Relaxed structures: Bi4S3Te3

Biaxial strain was applied to Bi4S3Te3 in the (001) plane. Positive strain is tensile. Indices refer to the conventional cell of the ordered crystal (Cm). On the hexagonal axes of the simpler crystal in which S and Te aren't told apart, (001) is of the type {0001}. The atoms and the rest of the lattice relaxed, so that the only stress is the imposed one.

Bi4S3Te3 (R3m), +1.5% biaxial strain in the (001) plane, relaxed in PBE+D3(BJ) (VASP):
{"group": "Cm", "cell": {"a": 7.363, "b": 4.251, "c": 19.027, "beta": 97.41}, "sites": [["Bi", "2a", 0.1935, 0.5, 0.0803], ["Bi", "2a", 0.1993, 0, 0.5982], ["Bi", "2a", 0.2992, 0, 0.8975], ["Bi", "2a", 0.3052, 0.5, 0.4159], ["S", "2a", 0.0016, 0.5, 0.5051], ["S", "2a", 0.1091, 0.5, 0.8272], ["S", "2a", 0.4961, 0.5, 0.9879], ["Te", "2a", 0.1067, 0, 0.3205], ["Te", "2a", 0.3918, 0, 0.1752], ["Te", "2a", 0.3974, 0.5, 0.6923]]}

Bi4S3Te3 (R3m), +3% biaxial strain in the (001) plane, relaxed in PBE+D3(BJ) (VASP):
{"group": "Cm", "cell": {"a": 7.472, "b": 4.314, "c": 18.696, "beta": 97.65}, "sites": [["Bi", "2a", 0.1934, 0.5, 0.08], ["Bi", "2a", 0.1993, 0, 0.5986], ["Bi", "2a", 0.2992, 0, 0.897], ["Bi", "2a", 0.3052, 0.5, 0.4161], ["S", "2a", 0.0017, 0.5, 0.5053], ["S", "2a", 0.1093, 0.5, 0.8274], ["S", "2a", 0.4959, 0.5, 0.9875], ["Te", "2a", 0.1067, 0, 0.3205], ["Te", "2a", 0.3917, 0, 0.175], ["Te", "2a", 0.3974, 0.5, 0.6928]]}

Bi4S3Te3 (R3m), +4.5% biaxial strain in the (001) plane, relaxed in PBE+D3(BJ) (VASP):
{"group": "Cm", "cell": {"a": 7.581, "b": 4.377, "c": 18.359, "beta": 97.91}, "sites": [["Bi", "2a", 0.1933, 0.5, 0.0796], ["Bi", "2a", 0.1998, 0, 0.599], ["Bi", "2a", 0.2987, 0, 0.8964], ["Bi", "2a", 0.3055, 0.5, 0.4163], ["S", "2a", 0.0018, 0.5, 0.5055], ["S", "2a", 0.1091, 0.5, 0.8276], ["S", "2a", 0.4956, 0.5, 0.9871], ["Te", "2a", 0.1068, 0, 0.3205], ["Te", "2a", 0.3916, 0, 0.1748], ["Te", "2a", 0.3978, 0.5, 0.6933]]}

Bi4S3Te3 (R3m), +4.5% biaxial strain in the (001) plane, other dimensions held, relaxed in PBE+D3(BJ) (VASP):
{"group": "Cm", "cell": {"a": 7.581, "b": 4.377, "c": 19.376, "beta": 97.5}, "sites": [["Bi", "2a", 0.1931, 0.5, 0.079], ["Bi", "2a", 0.1981, 0, 0.5938], ["Bi", "2a", 0.3002, 0, 0.901], ["Bi", "2a", 0.3056, 0.5, 0.4171], ["S", "2a", 0.0013, 0.5, 0.5039], ["S", "2a", 0.1116, 0.5, 0.8353], ["S", "2a", 0.4965, 0.5, 0.9897], ["Te", "2a", 0.1085, 0, 0.3256], ["Te", "2a", 0.3901, 0, 0.1702], ["Te", "2a", 0.3949, 0.5, 0.6844]]}
